Relaxed structures: MgBeSi2As4

In MgBeSi2As4, every Mg atom was replaced by Ca, Zn or Sr. Each began in the structure of MgBeSi2As4, and the atoms and the lattice relaxed within its symmetry.

MgBeSi2As4 (I-4), relaxed in PBEsol (our DFT code):
{"group": "I-4", "cell": {"a": 5.56, "c": 10.866}, "sites": [["As", "8g", 0.2283, 0.2424, 0.6343], ["Be", "2d", 0, 0.5, 0.75], ["Mg", "2a", 0, 0, 0], ["Si", "2b", 0, 0, 0.5], ["Si", "2c", 0, 0.5, 0.25]]}

MgBeSi2As4 (I-4), relaxed in PBEsol+D3 (GPAW):
{"group": "I-4", "cell": {"a": 5.53, "c": 10.818}, "sites": [["As", "8g", 0.2284, 0.2435, 0.6342], ["Be", "2d", 0, 0.5, 0.75], ["Mg", "2a", 0, 0, 0], ["Si", "2b", 0, 0, 0.5], ["Si", "2c", 0, 0.5, 0.25]]}

MgBeSi2As4 (I-4), relaxed in r2SCAN+rVV10 (our DFT code):
{"group": "I-4", "cell": {"a": 5.562, "c": 10.854}, "sites": [["As", "8g", 0.2297, 0.2411, 0.6336], ["Be", "2d", 0, 0.5, 0.75], ["Mg", "2a", 0, 0, 0], ["Si", "2b", 0, 0, 0.5], ["Si", "2c", 0, 0.5, 0.25]]}

CaBeSi2As4 (I-4), relaxed in PBEsol (our DFT code):
{"group": "I-4", "cell": {"a": 5.838, "c": 10.596}, "sites": [["As", "8g", 0.2164, 0.2229, 0.6409], ["Be", "2d", 0, 0.5, 0.75], ["Ca", "2a", 0, 0, 0], ["Si", "2b", 0, 0, 0.5], ["Si", "2c", 0, 0.5, 0.25]]}

CaBeSi2As4 (I-4), relaxed in PBEsol+D3 (GPAW):
{"group": "I-4", "cell": {"a": 5.822, "c": 10.52}, "sites": [["As", "8g", 0.2162, 0.2237, 0.6409], ["Be", "2d", 0, 0.5, 0.75], ["Ca", "2a", 0, 0, 0], ["Si", "2b", 0, 0, 0.5], ["Si", "2c", 0, 0.5, 0.25]]}

CaBeSi2As4 (I-4), relaxed in r2SCAN+rVV10 (our DFT code):
{"group": "I-4", "cell": {"a": 5.862, "c": 10.546}, "sites": [["As", "8g", 0.2174, 0.2205, 0.6403], ["Be", "2d", 0, 0.5, 0.75], ["Ca", "2a", 0, 0, 0], ["Si", "2b", 0, 0, 0.5], ["Si", "2c", 0, 0.5, 0.25]]}

ZnBeSi2As4 (I-4), relaxed in PBEsol (our DFT code):
{"group": "I-4", "cell": {"a": 5.443, "c": 10.79}, "sites": [["As", "8g", 0.2368, 0.2545, 0.6304], ["Be", "2d", 0, 0.5, 0.75], ["Si", "2b", 0, 0, 0.5], ["Si", "2c", 0, 0.5, 0.25], ["Zn", "2a", 0, 0, 0]]}

ZnBeSi2As4 (I-4), relaxed in PBEsol+D3 (GPAW):
{"group": "I-4", "cell": {"a": 5.416, "c": 10.743}, "sites": [["As", "8g", 0.2367, 0.2554, 0.6304], ["Be", "2d", 0, 0.5, 0.75], ["Si", "2b", 0, 0, 0.5], ["Si", "2c", 0, 0.5, 0.25], ["Zn", "2a", 0, 0, 0]]}

ZnBeSi2As4 (I-4), relaxed in r2SCAN+rVV10 (our DFT code):
{"group": "I-4", "cell": {"a": 5.447, "c": 10.783}, "sites": [["As", "8g", 0.2373, 0.2525, 0.6302], ["Be", "2d", 0, 0.5, 0.75], ["Si", "2b", 0, 0, 0.5], ["Si", "2c", 0, 0.5, 0.25], ["Zn", "2a", 0, 0, 0]]}

SrBeSi2As4 (I-4), unstable to distortion according to a learned potential, relaxed in PBEsol (our DFT code) (doubtful: it relaxed to a cell whose proportions differ from the given one's by over 8%):
{"group": "I-4", "cell": {"a": 6.386, "c": 8.518}, "sites": [["As", "8g", 0.206, 0.2087, 0.6601], ["Be", "2d", 0, 0.5, 0.75], ["Si", "2b", 0, 0, 0.5], ["Si", "2c", 0, 0.5, 0.25], ["Sr", "2a", 0, 0, 0]]}

SrBeSi2As4 (I-4), unstable to distortion according to a learned potential, relaxed in PBEsol+D3 (GPAW) (doubtful: it relaxed to a cell whose proportions differ from the given one's by over 8%):
{"group": "I-4", "cell": {"a": 6.385, "c": 8.379}, "sites": [["As", "8g", 0.2062, 0.2099, 0.6607], ["Be", "2d", 0, 0.5, 0.75], ["Si", "2b", 0, 0, 0.5], ["Si", "2c", 0, 0.5, 0.25], ["Sr", "2a", 0, 0, 0]]}

SrBeSi2As4 (I-4), unstable to distortion according to a learned potential, relaxed in r2SCAN+rVV10 (our DFT code):
{"group": "I-4", "cell": {"a": 6.346, "c": 8.855}, "sites": [["As", "8g", 0.206, 0.7917, 0.3452], ["Be", "2d", 0, 0.5, 0.75], ["Si", "2b", 0, 0, 0.5], ["Si", "2c", 0, 0.5, 0.25], ["Sr", "2a", 0, 0, 0]]}
